Relaxed structures: MgAu14Al

One point defect at a time was put into MgAu14Al: Au vacancy (site 3 of 5); Mg-on-Au antisite (site 4 of 5); Au vacancy (site 5 of 5). The perfect cell has 32 atoms. Its lattice was held, and the atoms relaxed.

MgAu14Al (P4/mmm), relaxed in PBEsol:
{"group": "P4/mmm", "cell": {"a": 5.729, "c": 8.204}, "sites": [["Al", "1c", 0.5, 0.5, 0], ["Au", "1b", 0, 0, 0.5], ["Au", "1d", 0.5, 0.5, 0.5], ["Au", "2e", 0, 0.5, 0.5], ["Au", "2f", 0, 0.5, 0], ["Au", "8r", 0.2515, 0.2515, 0.2439], ["Mg", "1a", 0, 0, 0]]}

A neutral Au vacancy (site 3 of 5) in MgAu14Al (P4/mmm), 32-atom cell, relaxed in r2SCAN:
{"group": "Fmmm", "cell": {"a": 11.6, "b": 11.6, "c": 16.426}, "sites": [["Al", "8c", 0, 0.25, 0.25], ["Au", "4a", 0, 0, 0], ["Au", "8e", 0.25, 0.25, 0], ["Au", "8f", 0.25, 0.25, 0.25], ["Au", "8g", 0.2413, 0, 0.5], ["Au", "8h", 0, 0.2417, 0.5], ["Au", "8i", 0, 0, 0.2503], ["Au", "32p", 0.1231, 0.1244, 0.3724], ["Au", "32p", 0.1241, 0.1259, 0.1277], ["Mg", "8d", 0.25, 0, 0.25]]}

A neutral Au vacancy (site 3 of 5) in MgAu14Al (P4/mmm), 32-atom cell, relaxed in PBEsol:
{"group": "Fmmm", "cell": {"a": 11.457, "b": 11.457, "c": 16.409}, "sites": [["Al", "8c", 0, 0.25, 0.25], ["Au", "4a", 0, 0, 0], ["Au", "8e", 0.25, 0.25, 0], ["Au", "8f", 0.25, 0.25, 0.25], ["Au", "8g", 0.2411, 0, 0.5], ["Au", "8h", 0, 0.2418, 0.5], ["Au", "8i", 0, 0, 0.2498], ["Au", "32p", 0.1231, 0.1245, 0.3727], ["Au", "32p", 0.1244, 0.1258, 0.1267], ["Mg", "8d", 0.25, 0, 0.25]]}

A neutral Mg-on-Au antisite (site 4 of 5) in MgAu14Al (P4/mmm), 32-atom cell, relaxed in r2SCAN:
{"group": "Fmmm", "cell": {"a": 11.6, "b": 11.6, "c": 16.426}, "sites": [["Al", "8h", 0, 0.2393, 0.5], ["Au", "4b", 0, 0, 0.5], ["Au", "8c", 0, 0.25, 0.25], ["Au", "8d", 0.25, 0, 0.25], ["Au", "8e", 0.25, 0.25, 0], ["Au", "8f", 0.25, 0.25, 0.25], ["Au", "8i", 0, 0, 0.2472], ["Au", "32p", 0.1226, 0.1238, 0.1163], ["Au", "32p", 0.1244, 0.1262, 0.3766], ["Mg", "4a", 0, 0, 0], ["Mg", "8g", 0.2411, 0, 0.5]]}

A neutral Mg-on-Au antisite (site 4 of 5) in MgAu14Al (P4/mmm), 32-atom cell, relaxed in PBEsol:
{"group": "Fmmm", "cell": {"a": 11.457, "b": 11.457, "c": 16.409}, "sites": [["Al", "8h", 0, 0.2395, 0.5], ["Au", "4b", 0, 0, 0.5], ["Au", "8c", 0, 0.25, 0.25], ["Au", "8d", 0.25, 0, 0.25], ["Au", "8e", 0.25, 0.25, 0], ["Au", "8f", 0.25, 0.25, 0.25], ["Au", "8i", 0, 0, 0.2477], ["Au", "32p", 0.123, 0.1242, 0.1178], ["Au", "32p", 0.1245, 0.126, 0.3762], ["Mg", "4a", 0, 0, 0], ["Mg", "8g", 0.2417, 0, 0.5]]}

A neutral Au vacancy (site 5 of 5) in MgAu14Al (P4/mmm), 32-atom cell, relaxed in r2SCAN:
31
Lattice="5.7999 5.7999 0 5.7999 -5.7999 0 0 -5.7999 -8.2131" pbc="T T T"
Al 2.923 -8.677 -8.205
Au 5.781 -8.723 -8.202
Au 2.876 -5.819 -8.202
Mg 5.796 -5.804 -8.184
Au 8.678 -5.678 -8.183
Au 5.922 -2.921 -8.183
Mg 0.041 -5.759 -8.141
Au 7.321 -7.422 -6.289
Au 4.178 -4.279 -6.289
Au 4.358 -7.242 -6.216
Au 10.18 -4.321 -6.19
Au 4.37 -1.43 -6.238
Au 7.279 -1.42 -6.19
Au 7.215 -4.385 -6.146
Au 2.866 -2.934 -4.161
Au 5.828 0.029 -4.179
Au 5.807 -8.694 -4.147
Au 2.906 -5.792 -4.147
Au 5.777 -5.823 -4.101
Au 8.678 -5.807 -4.123
Au 5.793 -2.921 -4.123
Au 8.709 -2.891 -4.071
Au 7.245 1.445 -2.06
Au 4.345 -4.347 -2.019
Au 1.453 -1.455 -2.019
Au 4.342 -1.458 -2.042
Au 7.247 -1.433 -1.991
Au 4.367 1.447 -1.991
Au 7.273 -4.327 -1.943
Au 10.113 -1.486 -1.86
Al 8.669 -2.931 -0.005

A neutral Au vacancy (site 5 of 5) in MgAu14Al (P4/mmm), 32-atom cell, relaxed in PBEsol:
31
Lattice="5.7286 5.7286 0 5.7286 -5.7286 0 0 -5.7286 -8.2045" pbc="T T T"
Al 2.88 -8.578 -8.192
Au 5.745 -8.614 -8.197
Au 2.843 -5.712 -8.197
Mg 5.723 -5.735 -8.181
Au 8.579 -5.672 -8.172
Al 2.842 -2.886 -8.195
Au 5.785 -2.878 -8.172
Mg 0.036 -5.693 -8.136
Au 7.206 -7.304 -6.236
Au 4.3 -7.157 -6.213
Au 4.153 -4.252 -6.236
Au 7.141 -4.316 -6.158
Au 10.055 -4.264 -6.189
Au 4.31 -1.419 -6.199
Au 7.193 -1.403 -6.189
Au 5.764 0.035 -4.171
Au 5.734 -8.592 -4.129
Au 2.866 -5.723 -4.129
Au 5.712 -5.745 -4.11
Au 8.58 -5.738 -4.123
Au 2.828 -2.9 -4.14
Au 5.72 -2.877 -4.123
Au 8.598 -2.859 -4.083
Au 4.288 -4.289 -2.008
Au 7.173 -4.285 -1.987
Au 1.44 -1.44 -2.008
Au 4.289 -1.44 -2.043
Au 7.158 -1.42 -2.013
Au 4.308 1.429 -2.013
Au 7.163 1.434 -2.027
Au 10.005 -1.453 -1.921
